Relaxed structures: YZrCl2

One point defect at a time was put into a sheet of YZrCl2: Cl vacancy (next to 3 Y); Zr vacancy; Y-on-Zr antisite. The perfect cell has 36 atoms. Its lattice was held, and the atoms relaxed.

A neutral Cl vacancy (next to 3 Y) in a sheet of YZrCl2, 36-atom cell, relaxed in PBE:
35
Lattice="10.7379 0 0 -5.3689 9.2993 0 0 0 19.0843" pbc="T T F"
Cl 0 2.067 6.475
Cl 3.588 2.07 6.494
Cl 7.15 2.07 6.494
Cl -1.797 5.172 6.494
Cl 1.797 5.172 6.494
Cl 5.369 5.166 6.509
Cl -3.578 8.257 6.494
Cl 0 8.266 6.497
Cl 3.578 8.257 6.494
Zr 1.788 1.034 8.167
Zr 5.369 1.029 8.182
Zr 8.95 1.034 8.167
Zr 0 4.131 8.167
Zr 3.571 4.128 8.188
Zr 7.167 4.128 8.188
Zr -1.786 7.235 8.182
Zr 1.786 7.235 8.182
Zr 5.369 7.243 8.188
Y 1.802 3.107 10.735
Y 8.936 3.107 10.735
Y 5.369 9.285 10.735
Y 3.58 0 10.775
Y 7.158 0 10.775
Y 5.369 3.097 10.786
Y -3.577 6.201 10.786
Y 0 6.2 10.775
Y 3.577 6.201 10.786
Cl 3.518 2.079 12.594
Cl 7.219 2.079 12.594
Cl -1.77 5.107 12.594
Cl 1.77 5.107 12.594
Cl 5.369 5.166 12.6
Cl -3.621 8.312 12.594
Cl 0 8.266 12.597
Cl 3.621 8.312 12.594

A neutral Zr vacancy in a sheet of YZrCl2, 36-atom cell, relaxed in PBE:
35
Lattice="10.7379 0 0 -5.3689 9.2993 0 0 0 19.0843" pbc="T T F"
Cl 7.159 2.094 6.417
Cl -1.814 5.152 6.417
Cl 5.393 5.152 6.417
Cl 1.79 5.118 6.499
Cl -0.042 8.29 6.499
Cl 3.621 8.29 6.499
Cl -0.059 2.101 6.635
Cl 3.638 2.101 6.635
Cl -3.579 8.198 6.635
Zr 7.159 4.133 8.128
Zr 1.79 7.233 8.145
Zr 5.461 1.107 8.154
Zr 8.856 1.107 8.154
Zr -0.109 4.176 8.154
Zr 3.689 4.176 8.154
Zr -1.807 7.117 8.154
Zr 5.387 7.117 8.154
Y 0.005 6.202 10.744
Y 3.574 6.202 10.744
Y 1.79 9.294 10.744
Y 1.79 3.145 10.822
Y 5.406 3.121 10.765
Y 8.911 3.121 10.765
Y 7.159 6.156 10.765
Y -1.751 9.277 10.822
Y 5.33 9.277 10.822
Cl 7.159 2.035 12.576
Cl 0.004 2.064 12.589
Cl 3.576 2.064 12.589
Cl -1.763 5.182 12.576
Cl 1.79 5.165 12.593
Cl 5.342 5.182 12.576
Cl -3.579 8.27 12.589
Cl -0.001 8.266 12.593
Cl 3.58 8.266 12.593

A neutral Y-on-Zr antisite in a sheet of YZrCl2, 36-atom cell, relaxed in PBE:
36
Lattice="10.7379 0 0 -5.3689 9.2993 0 0 0 19.0843" pbc="T T F"
Cl -0.148 2.152 6.404
Cl 3.727 2.152 6.404
Cl -3.579 8.095 6.404
Cl 7.159 2.08 6.473
Cl -1.801 5.16 6.473
Cl 1.79 5.176 6.525
Cl 5.38 5.16 6.473
Cl 0.008 8.261 6.525
Cl 3.571 8.261 6.525
Y 1.79 1.033 7.912
Zr 5.431 1.038 8.192
Zr 8.886 1.038 8.192
Zr 7.159 4.133 8.175
Zr -0.035 4.184 8.192
Zr 3.615 4.184 8.192
Zr -1.763 7.177 8.192
Zr 1.79 7.233 8.218
Zr 5.342 7.177 8.192
Y 7.159 0.003 10.829
Y 1.79 3.135 10.77
Y 5.377 3.104 10.793
Y 8.94 3.104 10.793
Y -0.002 6.198 10.829
Y 3.582 6.198 10.829
Y 7.159 6.191 10.793
Y -1.76 9.282 10.77
Y 5.339 9.282 10.77
Cl 0.015 2.058 12.574
Cl 3.564 2.058 12.574
Cl 7.159 2.072 12.617
Cl -1.795 5.163 12.617
Cl 1.79 5.152 12.629
Cl 5.374 5.163 12.617
Cl -3.579 8.283 12.574
Cl -0.013 8.273 12.629
Cl 3.592 8.273 12.629
